Relaxed structures: Ti

In pure Ti, every Ti atom was replaced by Al, Cu, Nb or Ta. Each began in the structure of Ti, and the atoms and the lattice relaxed within its symmetry.

Cu (Fm-3m), relaxed in PBE (CP2K):
{"group": "Fm-3m", "cell": {"a": 3.654}, "sites": [["Cu", "4a", 0, 0, 0]]}

Nb (Fm-3m), unstable to distortion according to a learned potential, relaxed in LDA (Quantum ESPRESSO):
{"group": "Fm-3m", "cell": {"a": 4.138}, "sites": [["Nb", "4a", 0, 0, 0]]}
